Relaxed structures: Hf3Se5Te

A uniaxial stress strained a sheet of Hf3Se5Te along a shortest lattice vector. Positive strain is tensile. The atoms and the rest of the lattice relaxed, so that the only stress is the imposed one.

A sheet of Hf3Se5Te, relaxed in PBE (VASP):
9
Lattice="6.5882 0 0 -3.2941 5.7056 0 0 0 16.4096" pbc="T T F"
Se 4.379 0.023 6.518
Se 1.124 1.902 6.518
Se 4.379 3.781 6.518
Hf -1.066 1.902 8.059
Hf 2.18 3.831 8.059
Hf -1.114 5.678 8.059
Se 0 0 9.624
Se 0 3.804 9.624
Te 3.294 1.902 9.928

A sheet of Hf3Se5Te, -1.6% uniaxial strain along a shortest lattice vector, relaxed in PBE (VASP):
9
Lattice="6.483 0 0 -3.2415 5.7247 0 0 0 16.4096" pbc="T T F"
Se 4.321 0.022 6.506
Se 1.115 1.908 6.51
Se 4.321 3.794 6.506
Hf -1.053 1.908 8.062
Hf 2.145 3.844 8.059
Hf -1.096 5.698 8.059
Se -0.009 3.819 9.635
Se 3.232 5.722 9.635
Te 3.233 1.908 9.939

A sheet of Hf3Se5Te, -0.8% uniaxial strain along a shortest lattice vector, relaxed in PBE (VASP):
9
Lattice="6.5357 0 0 -3.2679 5.7147 0 0 0 16.4096" pbc="T T F"
Se 4.35 0.022 6.512
Se 1.12 1.905 6.514
Se 4.35 3.787 6.512
Hf -1.06 1.905 8.06
Hf 2.163 3.837 8.059
Hf -1.105 5.687 8.059
Se -0.005 3.811 9.63
Se 3.263 5.714 9.63
Te 3.264 1.905 9.933

A sheet of Hf3Se5Te, +0.8% uniaxial strain along a shortest lattice vector, relaxed in PBE (VASP):
9
Lattice="6.6412 0 0 -3.3206 5.6971 0 0 0 16.4096" pbc="T T F"
Se 4.409 0.023 6.525
Se 1.13 1.899 6.522
Se 4.409 3.775 6.525
Hf -1.073 1.899 8.058
Hf 2.197 3.826 8.06
Hf -1.123 5.669 8.06
Se 0.004 0.001 9.619
Se 0.004 3.797 9.619
Te 3.325 1.899 9.922

A sheet of Hf3Se5Te, +1.6% uniaxial strain along a shortest lattice vector, relaxed in PBE (VASP):
9
Lattice="6.6939 0 0 -3.3469 5.6893 0 0 0 16.4096" pbc="T T F"
Se 4.439 0.023 6.531
Se 1.136 1.896 6.526
Se 4.439 3.769 6.531
Hf -1.08 1.896 8.057
Hf 2.214 3.821 8.06
Hf -1.133 5.661 8.06
Se 0.009 0.002 9.614
Se 0.009 3.79 9.614
Te 3.355 1.896 9.917

A sheet of Hf3Se5Te, +1.6% uniaxial strain along a shortest lattice vector, other dimensions held, relaxed in PBE (VASP):
9
Lattice="6.6939 0 0 -3.3469 5.7058 0 0 0 16.4096" pbc="T T F"
Se 4.44 0.024 6.533
Se 1.137 1.902 6.529
Se 4.44 3.78 6.533
Hf -1.08 1.902 8.057
Hf 2.214 3.832 8.06
Hf -1.133 5.677 8.06
Se 0.007 0.002 9.611
Se 0.007 3.802 9.611
Te 3.354 1.902 9.914
